Relaxed structures: V2TaNbO8

A uniaxial stress strained V2TaNbO8 along [001]. Positive strain is tensile. Indices refer to the conventional cell of the ordered crystal (Immm). The atoms and the rest of the lattice relaxed, so that the only stress is the imposed one.

V2TaNbO8 (Immm), -0.8% uniaxial strain along [001], spin-polarized, relaxed in PBE (VASP):
{"group": "Immm", "cell": {"a": 6.059, "b": 6.617, "c": 6.679}, "sites": [["Nb", "2c", 0, 0, 0.5], ["O", "4g", 0, 0.1975, 0], ["O", "4h", 0, 0.3019, 0.5], ["O", "8m", 0.2488, 0.5, 0.1979], ["Ta", "2d", 0, 0.5, 0], ["V", "4e", 0.2483, 0.5, 0.5]]}

V2TaNbO8 (Immm), +0.8% uniaxial strain along [001], spin-polarized, relaxed in PBE (VASP):
{"group": "Immm", "cell": {"a": 6.023, "b": 6.622, "c": 6.787}, "sites": [["Nb", "2c", 0, 0, 0.5], ["O", "4g", 0, 0.1973, 0], ["O", "4h", 0, 0.302, 0.5], ["O", "8m", 0.2488, 0.5, 0.1972], ["Ta", "2d", 0, 0.5, 0], ["V", "4e", 0.2483, 0.5, 0.5]]}

V2TaNbO8 (Immm), +1.6% uniaxial strain along [001], spin-polarized, relaxed in PBE (VASP):
{"group": "Immm", "cell": {"a": 6.007, "b": 6.624, "c": 6.841}, "sites": [["Nb", "2c", 0, 0, 0.5], ["O", "4g", 0, 0.1971, 0], ["O", "4h", 0, 0.3021, 0.5], ["O", "8m", 0.2489, 0.5, 0.1968], ["Ta", "2d", 0, 0.5, 0], ["V", "4e", 0.2483, 0.5, 0.5]]}

V2TaNbO8 (Immm), +1.6% uniaxial strain along [001], other dimensions held, spin-polarized, relaxed in PBE (VASP):
{"group": "Immm", "cell": {"a": 6.041, "b": 6.619, "c": 6.841}, "sites": [["Nb", "2c", 0, 0, 0.5], ["O", "4g", 0, 0.1967, 0], ["O", "4h", 0, 0.3022, 0.5], ["O", "8m", 0.2488, 0.5, 0.196], ["Ta", "2d", 0, 0.5, 0], ["V", "4e", 0.2477, 0.5, 0.5]]}
